Relaxed structures: FeSe

In FeSe, every Se atom was replaced by S or Te. Each began in the structure of FeSe, and the atoms and the lattice relaxed within its symmetry.

FeS (P63/mmc), unstable to distortion according to a learned potential, relaxed in PBEsol (GPAW):
{"group": "P6_3/mmc", "cell": {"a": 3.295, "c": 5.037}, "sites": [["Fe", "2a", 0, 0, 0], ["S", "2c", "1/3", "2/3", 0.25]]}

FeS (P63/mmc), held on the lattice of FeSe, spin-polarized, relaxed in PBEsol (GPAW):
{"group": "P6_3/mmc", "cell": {"a": 3.732, "c": 4.908}, "sites": [["Fe", "2a", 0, 0, 0], ["S", "2c", "1/3", "2/3", 0.25]]}

FeS (P63/mmc), held on the lattice of FeSe, spin-polarized, relaxed in PBE (VASP):
{"group": "P6_3/mmc", "cell": {"a": 3.827, "c": 5.019}, "sites": [["Fe", "2a", 0, 0, 0], ["S", "2c", "1/3", "2/3", 0.25]]}
